Magnetic moments of Nd5Ni6In11 (Cmmm)

The starting structure is Materials Project mp-669645.

Method
VASP relaxed the atoms and the lattice in PBE, with PBE PAW potentials (Ni_pv, In_d, Nd_3), a 520 eV cutoff, Gaussian smearing of 0.1 eV and 3×3×6 k-points along the computed cell's own vectors. The spins are collinear and spin–orbit coupling is left out, so no moment has an orbital part. An atom's moment is the part within a sphere round it, so the atoms' moments needn't add up to the cell's.

Computing times, on virtual CPUs of a shared Intel Xeon server
Method | k-points | Work | Runs | Total CPU time
PBE (VASP) | 3×3×6 | 1 cell of 22 atoms, relaxed | 5 | 11 h
A total includes any relaxation, mostly from another method's geometry, and further runs for band edges, spin states, other properties or references, whose cells and meshes can differ.

The 4f electrons of Nd are frozen in the core, as in Nd³⁺, so no computed moment includes theirs. By Hund's rules the free ion has 3.27 μB, from spin and orbit together, and a crystal's field can lower that. The PBE formation energy is against the pure elements, each relaxed by the same method, and has no fitted corrections. In a test on known compounds, such values lay typically 0.05 eV per atom from measured enthalpies, and over 0.18 in one case of ten. It doesn't show whether the crystal is stable against other compounds.

Structure
The crystal is orthorhombic (Cmmm). Its 22-atom cell in extended XYZ format, in Å:
22
Lattice="7.3337 -7.3476 0 7.3337 7.3476 0 0 0 4.42" pbc="T T T"
Ni 1.386 0 2.21
Ni 13.281 0 2.21
Ni 9.353 -1.221 0
Ni 5.314 1.221 0
Ni 5.314 -1.221 0
Ni 9.353 1.221 0
In 5.035 2.832 2.21
In 7.334 4.999 2.21
In 4.034 0 2.21
In 5.035 -2.832 2.21
In 10.633 0 2.21
In 7.334 2.863 0
In 7.334 -2.863 0
In 9.633 2.832 2.21
In 9.633 -2.832 2.21
In 7.334 -4.999 2.21
In 0 0 0
Nd 12.129 -2.008 0
Nd 2.539 2.008 0
Nd 12.129 2.008 0
Nd 7.334 0 2.21
Nd 2.539 -2.008 0

Spin moments in μB, without the 4f electrons of Nd, in the same order of atoms:
PBE: 0.00 0.00 0.00 0.00 0.00 0.00 0.00 0.00 0.00 0.00 0.00 0.00 0.00 0.00 0.00 0.00 0.00 0.00 0.00 0.00 0.00 0.00

Results
Property | Method and value
Net spin moment of the 22-atom cell, without the 4f electrons of Nd | PBE gives 0.00 μB
Formation energy | PBE gives −0.421 eV/atom
Volume | PBE gives 21.65 Å³ per atom

In PBE the state given has no atom with a moment of 0.1 μB or more, and no gap or one of under 0.1 eV. Its spins started with sizes of 1.5 μB on Ni. The crystal was first relaxed from a start with parallel spins, and two other patterns of signs were then tried at that geometry. Both ended with much the same moments as the first. An order that wasn't tried may lie lower. The relaxation kept the symmetry of the atoms and their starting spins. Any distortions of under 0.02 Å were then averaged out.